Relaxed structures: Ca2NiZn7

In Ca2NiZn7, one Zn atom in 21 (site 2 of 5) was replaced by Ag or Au. All runs used one cell of 30 atoms, in which the atoms and the lattice relaxed.

Ca2NiZn7 (C222), relaxed in r2SCAN:
{"group": "C222", "cell": {"a": 5.734, "b": 5.77, "c": 10.784}, "sites": [["Ca", "4k", 0.25, 0.25, 0.2459], ["Ni", "2a", 0, 0, 0], ["Zn", "2b", 0, 0.5, 0], ["Zn", "2c", 0, 0.5, 0.5], ["Zn", "2d", 0, 0, 0.5], ["Zn", "4k", 0.25, 0.25, 0.6403], ["Zn", "4k", 0.25, 0.25, 0.872]]}

Ca2NiZn7 (C222), relaxed in PBEsol:
{"group": "C222", "cell": {"a": 5.679, "b": 5.71, "c": 10.767}, "sites": [["Ca", "4k", 0.25, 0.25, 0.2452], ["Ni", "2a", 0, 0, 0], ["Zn", "2b", 0, 0.5, 0], ["Zn", "2c", 0, 0.5, 0.5], ["Zn", "2d", 0, 0, 0.5], ["Zn", "4k", 0.25, 0.25, 0.641], ["Zn", "4k", 0.25, 0.25, 0.8704]]}

Ca2NiZn7 (C222), relaxed in r2SCAN+rVV10:
{"group": "C222", "cell": {"a": 5.702, "b": 5.736, "c": 10.748}, "sites": [["Ca", "4k", 0.25, 0.25, 0.2461], ["Ni", "2a", 0, 0, 0], ["Zn", "2b", 0, 0.5, 0], ["Zn", "2c", 0, 0.5, 0.5], ["Zn", "2d", 0, 0, 0.5], ["Zn", "4k", 0.25, 0.25, 0.6404], ["Zn", "4k", 0.25, 0.25, 0.8715]]}

Ca2NiZn7 (C222), relaxed in HSE06:
{"group": "C222", "cell": {"a": 5.813, "b": 5.86, "c": 10.969}, "sites": [["Ca", "4k", 0.25, 0.25, 0.2451], ["Ni", "2a", 0, 0, 0], ["Zn", "2b", 0, 0.5, 0], ["Zn", "2c", 0, 0.5, 0.5], ["Zn", "2d", 0, 0, 0.5], ["Zn", "4k", 0.25, 0.25, 0.642], ["Zn", "4k", 0.25, 0.25, 0.8731]]}

Ca2NiZn7 (C222), relaxed in HISS:
{"group": "C222", "cell": {"a": 5.802, "b": 5.849, "c": 10.926}, "sites": [["Ca", "4k", 0.25, 0.25, 0.2456], ["Ni", "2a", 0, 0, 0], ["Zn", "2b", 0, 0.5, 0], ["Zn", "2c", 0, 0.5, 0.5], ["Zn", "2d", 0, 0, 0.5], ["Zn", "4k", 0.25, 0.25, 0.642], ["Zn", "4k", 0.25, 0.25, 0.8737]]}

Ag substituting for Zn (site 2 of 5) in Ca2NiZn7 (C222), 1 in 21, relaxed in r2SCAN:
{"group": "C222", "cell": {"a": 5.734, "b": 17.368, "c": 10.827}, "sites": [["Ag", "2d", 0, 0, 0.5], ["Ca", "4k", 0.25, 0.25, 0.2413], ["Ca", "8l", 0.2482, 0.0835, 0.7555], ["Ni", "2b", 0, 0.5, 0], ["Ni", "4g", 0, 0.1648, 0], ["Zn", "2a", 0, 0, 0], ["Zn", "2c", 0, 0.5, 0.5], ["Zn", "4g", 0, 0.3355, 0], ["Zn", "4h", 0, 0.1679, 0.5], ["Zn", "4h", 0, 0.3302, 0.5], ["Zn", "4k", 0.25, 0.25, 0.6445], ["Zn", "4k", 0.25, 0.25, 0.876], ["Zn", "8l", 0.2423, 0.4137, 0.3581], ["Zn", "8l", 0.2496, 0.4176, 0.1283]]}

Ag substituting for Zn (site 2 of 5) in Ca2NiZn7 (C222), 1 in 21, relaxed in PBEsol:
{"group": "C222", "cell": {"a": 5.668, "b": 17.153, "c": 10.844}, "sites": [["Ag", "2d", 0, 0, 0.5], ["Ca", "4k", 0.25, 0.25, 0.2415], ["Ca", "8l", 0.2479, 0.0833, 0.7566], ["Ni", "2b", 0, 0.5, 0], ["Ni", "4g", 0, 0.1661, 0], ["Zn", "2a", 0, 0, 0], ["Zn", "2c", 0, 0.5, 0.5], ["Zn", "4g", 0, 0.3341, 0], ["Zn", "4h", 0, 0.1669, 0.5], ["Zn", "4h", 0, 0.3307, 0.5], ["Zn", "4k", 0.25, 0.25, 0.6442], ["Zn", "4k", 0.25, 0.25, 0.8723], ["Zn", "8l", 0.2426, 0.414, 0.3564], ["Zn", "8l", 0.2495, 0.4171, 0.1291]]}

Ag substituting for Zn (site 2 of 5) in Ca2NiZn7 (C222), 1 in 21, relaxed in r2SCAN+rVV10:
{"group": "C222", "cell": {"a": 5.693, "b": 17.494, "c": 10.683}, "sites": [["Ag", "2d", 0, 0, 0.5], ["Ca", "4k", 0.25, 0.25, 0.2294], ["Ca", "8l", 0.2466, 0.0845, 0.7494], ["Ni", "2b", 0, 0.5, 0], ["Ni", "4g", 0, 0.1523, 0], ["Zn", "2a", 0, 0, 0], ["Zn", "2c", 0, 0.5, 0.5], ["Zn", "4g", 0, 0.3483, 0], ["Zn", "4h", 0, 0.1729, 0.5], ["Zn", "4h", 0, 0.324, 0.5], ["Zn", "4k", 0.25, 0.25, 0.6561], ["Zn", "4k", 0.25, 0.25, 0.8965], ["Zn", "8l", 0.2407, 0.4104, 0.3655], ["Zn", "8l", 0.249, 0.4228, 0.1379]]}

Ag substituting for Zn (site 2 of 5) in Ca2NiZn7 (C222), 1 in 21, relaxed in HSE06:
{"group": "C222", "cell": {"a": 5.798, "b": 17.597, "c": 11.058}, "sites": [["Ag", "2d", 0, 0, 0.5], ["Ca", "4k", 0.25, 0.25, 0.2398], ["Ca", "8l", 0.2483, 0.0834, 0.7566], ["Ni", "2b", 0, 0.5, 0], ["Ni", "4g", 0, 0.1646, 0], ["Zn", "2a", 0, 0, 0], ["Zn", "2c", 0, 0.5, 0.5], ["Zn", "4g", 0, 0.3361, 0], ["Zn", "4h", 0, 0.1679, 0.5], ["Zn", "4h", 0, 0.3301, 0.5], ["Zn", "4k", 0.25, 0.25, 0.6471], ["Zn", "4k", 0.25, 0.25, 0.8774], ["Zn", "8l", 0.2438, 0.414, 0.3561], ["Zn", "8l", 0.25, 0.4179, 0.1277]]}

Ag substituting for Zn (site 2 of 5) in Ca2NiZn7 (C222), 1 in 21, relaxed in HISS:
{"group": "C222", "cell": {"a": 5.773, "b": 17.953, "c": 10.83}, "sites": [["Ag", "2d", 0, 0, 0.5], ["Ca", "4k", 0.25, 0.25, 0.2252], ["Ca", "8l", 0.2454, 0.0849, 0.7477], ["Ni", "2b", 0, 0.5, 0], ["Ni", "4g", 0, 0.146, 0], ["Zn", "2a", 0, 0, 0], ["Zn", "2c", 0, 0.5, 0.5], ["Zn", "4g", 0, 0.3544, 0], ["Zn", "4h", 0, 0.1745, 0.5], ["Zn", "4h", 0, 0.3219, 0.5], ["Zn", "4k", 0.25, 0.25, 0.6627], ["Zn", "4k", 0.25, 0.25, 0.9097], ["Zn", "8l", 0.2401, 0.4092, 0.3674], ["Zn", "8l", 0.2491, 0.4253, 0.1406]]}

Au substituting for Zn (site 2 of 5) in Ca2NiZn7 (C222), 1 in 21, relaxed in r2SCAN:
{"group": "C222", "cell": {"a": 5.741, "b": 17.374, "c": 10.797}, "sites": [["Au", "2d", 0, 0, 0.5], ["Ca", "4k", 0.25, 0.25, 0.2438], ["Ca", "8l", 0.2481, 0.0832, 0.7546], ["Ni", "2b", 0, 0.5, 0], ["Ni", "4g", 0, 0.1668, 0], ["Zn", "2a", 0, 0, 0], ["Zn", "2c", 0, 0.5, 0.5], ["Zn", "4g", 0, 0.3333, 0], ["Zn", "4h", 0, 0.1667, 0.5], ["Zn", "4h", 0, 0.3316, 0.5], ["Zn", "4k", 0.25, 0.25, 0.6417], ["Zn", "4k", 0.25, 0.25, 0.8727], ["Zn", "8l", 0.2436, 0.4145, 0.3575], ["Zn", "8l", 0.2494, 0.4168, 0.1267]]}

Au substituting for Zn (site 2 of 5) in Ca2NiZn7 (C222), 1 in 21, relaxed in PBEsol:
{"group": "C222", "cell": {"a": 5.671, "b": 17.158, "c": 10.822}, "sites": [["Au", "2d", 0, 0, 0.5], ["Ca", "4k", 0.25, 0.25, 0.2428], ["Ca", "8l", 0.2478, 0.0831, 0.7555], ["Ni", "2b", 0, 0.5, 0], ["Ni", "4g", 0, 0.1668, 0], ["Zn", "2a", 0, 0, 0], ["Zn", "2c", 0, 0.5, 0.5], ["Zn", "4g", 0, 0.3333, 0], ["Zn", "4h", 0, 0.1664, 0.5], ["Zn", "4h", 0, 0.3315, 0.5], ["Zn", "4k", 0.25, 0.25, 0.6428], ["Zn", "4k", 0.25, 0.25, 0.8709], ["Zn", "8l", 0.2435, 0.4145, 0.3563], ["Zn", "8l", 0.2493, 0.4168, 0.1285]]}

Au substituting for Zn (site 2 of 5) in Ca2NiZn7 (C222), 1 in 21, relaxed in r2SCAN+rVV10:
{"group": "C222", "cell": {"a": 5.703, "b": 17.261, "c": 10.774}, "sites": [["Au", "2d", 0, 0, 0.5], ["Ca", "4k", 0.25, 0.25, 0.2437], ["Ca", "8l", 0.248, 0.0832, 0.7543], ["Ni", "2b", 0, 0.5, 0], ["Ni", "4g", 0, 0.1665, 0], ["Zn", "2a", 0, 0, 0], ["Zn", "2c", 0, 0.5, 0.5], ["Zn", "4g", 0, 0.3336, 0], ["Zn", "4h", 0, 0.1668, 0.5], ["Zn", "4h", 0, 0.3315, 0.5], ["Zn", "4k", 0.25, 0.25, 0.6422], ["Zn", "4k", 0.25, 0.25, 0.8725], ["Zn", "8l", 0.2434, 0.4144, 0.3574], ["Zn", "8l", 0.2494, 0.417, 0.1276]]}

Au substituting for Zn (site 2 of 5) in Ca2NiZn7 (C222), 1 in 21, relaxed in HSE06:
{"group": "C222", "cell": {"a": 5.796, "b": 17.572, "c": 11.04}, "sites": [["Au", "2d", 0, 0, 0.5], ["Ca", "4k", 0.25, 0.25, 0.2429], ["Ca", "8l", 0.2487, 0.0832, 0.7556], ["Ni", "2b", 0, 0.5, 0], ["Ni", "4g", 0, 0.1669, 0], ["Zn", "2a", 0, 0, 0], ["Zn", "2c", 0, 0.5, 0.5], ["Zn", "4g", 0, 0.3334, 0], ["Zn", "4h", 0, 0.1661, 0.5], ["Zn", "4h", 0, 0.332, 0.5], ["Zn", "4k", 0.25, 0.25, 0.6439], ["Zn", "4k", 0.25, 0.25, 0.8734], ["Zn", "8l", 0.2463, 0.4154, 0.3554], ["Zn", "8l", 0.2495, 0.4169, 0.1262]]}

Au substituting for Zn (site 2 of 5) in Ca2NiZn7 (C222), 1 in 21, relaxed in HISS:
{"group": "C222", "cell": {"a": 5.788, "b": 17.554, "c": 10.99}, "sites": [["Au", "2d", 0, 0, 0.5], ["Ca", "4k", 0.25, 0.25, 0.2433], ["Ca", "8l", 0.2486, 0.0832, 0.755], ["Ni", "2b", 0, 0.5, 0], ["Ni", "4g", 0, 0.1667, 0], ["Zn", "2a", 0, 0, 0], ["Zn", "2c", 0, 0.5, 0.5], ["Zn", "4g", 0, 0.3336, 0], ["Zn", "4h", 0, 0.1662, 0.5], ["Zn", "4h", 0, 0.3318, 0.5], ["Zn", "4k", 0.25, 0.25, 0.644], ["Zn", "4k", 0.25, 0.25, 0.8743], ["Zn", "8l", 0.2459, 0.4152, 0.3556], ["Zn", "8l", 0.2495, 0.417, 0.1256]]}
